Relaxed structures: AuAgCu

In AuAgCu, every Au atom was replaced by Li, Zn or Cd. Each began in the structure of AuAgCu, and the atoms and the lattice relaxed within its symmetry.

AuAgCu (Imm2), relaxed in PBEsol (our DFT code) (doubtful: two programs disagree under PBEsol):
{"group": "Imm2", "cell": {"a": 2.82, "b": 3.688, "c": 8.705}, "sites": [["Ag", "2a", 0, 0, 0.6629], ["Au", "2a", 0, 0, 0.3452], ["Cu", "2a", 0, 0, 0.0016]]}

AuAgCu (Imm2), relaxed in LDA (VASP):
{"group": "Imm2", "cell": {"a": 2.806, "b": 3.566, "c": 8.785}, "sites": [["Ag", "2a", 0, 0, 0.6612], ["Au", "2a", 0, 0, 0.3462], ["Cu", "2a", 0, 0, 0.0024]]}

AuAgCu (Imm2), relaxed in SOGGA (VASP):
{"group": "Imm2", "cell": {"a": 2.801, "b": 3.71, "c": 8.585}, "sites": [["Ag", "2a", 0, 0, 0.6636], ["Au", "2a", 0, 0, 0.3442], ["Cu", "2a", 0, 0, 0.0019]]}

AuAgCu (Imm2), relaxed in r2SCAN+D3(BJ)-ATM (our DFT code):
{"group": "Imm2", "cell": {"a": 2.865, "b": 3.612, "c": 8.909}, "sites": [["Ag", "2a", 0, 0, 0.6617], ["Au", "2a", 0, 0, 0.3471], ["Cu", "2a", 0, 0, 0.0009]]}

AuAgCu (Imm2), relaxed in HSE06 (our DFT code):
{"group": "Imm2", "cell": {"a": 2.831, "b": 3.824, "c": 8.792}, "sites": [["Ag", "2a", 0, 0, 0.6642], ["Au", "2a", 0, 0, 0.3453], ["Cu", "2a", 0, 0, 0.0002]]}

LiAgCu (Imm2), relaxed in PBEsol (our DFT code) (doubtful: two programs disagree under PBEsol):
{"group": "Imm2", "cell": {"a": 2.7, "b": 3.849, "c": 7.983}, "sites": [["Ag", "2a", 0, 0, 0.6673], ["Cu", "2a", 0, 0, 0.0036], ["Li", "2a", 0, 0, 0.3388]]}

LiAgCu (Imm2), relaxed in LDA (VASP):
{"group": "Imm2", "cell": {"a": 2.669, "b": 3.79, "c": 7.877}, "sites": [["Ag", "2a", 0, 0, 0.6674], ["Cu", "2a", 0, 0, 0.0034], ["Li", "2a", 0, 0, 0.3389]]}

LiAgCu (Imm2), relaxed in SOGGA (VASP):
{"group": "Imm2", "cell": {"a": 2.69, "b": 3.829, "c": 7.966}, "sites": [["Ag", "2a", 0, 0, 0.6674], ["Cu", "2a", 0, 0, 0.0035], ["Li", "2a", 0, 0, 0.3388]]}

LiAgCu (Imm2), relaxed in HSE06 (our DFT code):
{"group": "Imm2", "cell": {"a": 2.758, "b": 3.911, "c": 8.195}, "sites": [["Ag", "2a", 0, 0, 0.6675], ["Cu", "2a", 0, 0, 0.003], ["Li", "2a", 0, 0, 0.3392]]}

ZnAgCu (I4mm), relaxed in PBEsol (our DFT code):
{"group": "I4mm", "cell": {"a": 3.007, "c": 9.163}, "sites": [["Ag", "2a", 0, 0, 0.6691], ["Cu", "2a", 0, 0, 0.991], ["Zn", "2a", 0, 0, 0.3496]]}

ZnAgCu (I4mm), relaxed in LDA (VASP):
{"group": "I4mm", "cell": {"a": 2.973, "c": 9.057}, "sites": [["Ag", "2a", 0, 0, 0.669], ["Cu", "2a", 0, 0, 0.9911], ["Zn", "2a", 0, 0, 0.3497]]}

ZnAgCu (I4mm), relaxed in SOGGA (VASP):
{"group": "I4mm", "cell": {"a": 2.996, "c": 9.132}, "sites": [["Ag", "2a", 0, 0, 0.331], ["Cu", "2a", 0, 0, 0.0083], ["Zn", "2a", 0, 0, 0.651]]}

CdAgCu (I4mm), relaxed in LDA (VASP):
{"group": "I4mm", "cell": {"a": 3.11, "c": 9.484}, "sites": [["Ag", "2a", 0, 0, 0.6569], ["Cd", "2a", 0, 0, 0.3459], ["Cu", "2a", 0, 0, 0.0069]]}

CdAgCu (started in I4mm), relaxed in SOGGA (VASP):
{"group": "Imm2", "cell": {"a": 3.134, "b": 3.135, "c": 9.561}, "sites": [["Ag", "2a", 0, 0, 0.3428], ["Cd", "2a", 0, 0, 0.6545], ["Cu", "2a", 0, 0, 0.993]]}

CdAgCu (I4mm), relaxed in r2SCAN+D3(BJ)-ATM (our DFT code):
{"group": "I4mm", "cell": {"a": 3.157, "c": 9.641}, "sites": [["Ag", "2a", 0, 0, 0.6571], ["Cd", "2a", 0, 0, 0.3462], ["Cu", "2a", 0, 0, 0.0064]]}

LiAgCu (Imm2), held on the lattice of AuAgCu, relaxed in r2SCAN (our DFT code) (doubtful: two programs disagree under PBEsol):
{"group": "Imm2", "cell": {"a": 2.874, "b": 3.624, "c": 8.943}, "sites": [["Ag", "2a", 0, 0, 0.6633], ["Cu", "2a", 0, 0, 0.0037], ["Li", "2a", 0, 0, 0.3427]]}

LiAgCu (Imm2), held on the lattice of AuAgCu, relaxed in PBEsol (our DFT code) (doubtful: two programs disagree under PBEsol):
{"group": "Imm2", "cell": {"a": 2.82, "b": 3.688, "c": 8.705}, "sites": [["Ag", "2a", 0, 0, 0.6645], ["Cu", "2a", 0, 0, 0.0037], ["Li", "2a", 0, 0, 0.3415]]}

LiAgCu (Imm2), held on the lattice of AuAgCu, relaxed in LDA (VASP):
{"group": "Imm2", "cell": {"a": 2.805, "b": 3.566, "c": 8.787}, "sites": [["Ag", "2a", 0, 0, 0.6638], ["Cu", "2a", 0, 0, 0.0037], ["Li", "2a", 0, 0, 0.3422]]}

LiAgCu (Imm2), held on the lattice of AuAgCu, relaxed in SOGGA (VASP):
{"group": "Imm2", "cell": {"a": 2.801, "b": 3.71, "c": 8.585}, "sites": [["Ag", "2a", 0, 0, 0.6651], ["Cu", "2a", 0, 0, 0.0036], ["Li", "2a", 0, 0, 0.341]]}

LiAgCu (Imm2), held on the lattice of AuAgCu, relaxed in HSE06 (our DFT code):
{"group": "Imm2", "cell": {"a": 2.831, "b": 3.825, "c": 8.792}, "sites": [["Ag", "2a", 0, 0, 0.6658], ["Cu", "2a", 0, 0, 0.0025], ["Li", "2a", 0, 0, 0.3414]]}
